In2Ga3P5 (R3m)

The starting structure is that of GaP (F-43m), with 2/5 of the Ga replaced by In in one ordered arrangement.

Method
We optimised the atoms and lattice with plane-wave PBEsol, keeping the symmetry. We then ran the hybrid PBEsol0 on the result. For comparison we relaxed it with the machine-learned potential PET-OMAD-S.

Computing times, on virtual CPUs of a shared Intel Xeon (Granite Rapids) server
Method | k-points | One run
PBEsol | 7×7×7 | 3.2 min on 1 CPU
PBEsol0 | 4×4×4 | 5.1 min on 2 CPUs
PET-OMAD-S | n/a | under 1 s on 1 CPU
One run is the wall time to compute the 10-atom cell from scratch, at fixed geometry with those k-points, plus any analysis of its bands, orbitals and charges, which differs between methods.

The formation energy's elemental references include orthorhombic P.

Structure
The crystal is trigonal (R3m). Its primitive cell in POSCAR format:
In2Ga3P5
1.0
1.9834 1.1451 16.2762
-1.9834 1.1451 16.2762
0 -2.2903 16.2762
P Ga In
5 3 2
Direct
0.9516 0.9516 0.9516
0.5552 0.5552 0.5552
0.1504 0.1504 0.1504
0.7452 0.7452 0.7452
0.3484 0.3484 0.3484
0.9999 0.9999 0.9999
0.6032 0.6032 0.6032
0.3967 0.3967 0.3967
0.2021 0.2021 0.2021
0.7972 0.7972 0.7972

In has 4 P at 2.48 to 2.54 Å; Ga has 4 P at 2.35 to 2.41 Å.

Properties
Band gap (eV): PBEsol gives 0.78, PBEsol0 gives 2.28
Formation energy (eV/atom): PBEsol gives −0.295, PET-OMAD-S gives −0.291
Volume per atom (Å³): PBEsol gives 22.18, PET-OMAD-S gives 22.21
Bulk modulus (GPa): PET-OMAD-S gives 71
Harmonic-mean electron mass (m_e): PBEsol gives 0.107
Harmonic-mean hole mass (m_e): PBEsol gives 0.20

In PBEsol the gap is direct; the valence edge is mainly P p; the conduction edge is mainly Ga s and P s.

Stability
At 0 K, PBEsol finds no imaginary vibration at the zone centre.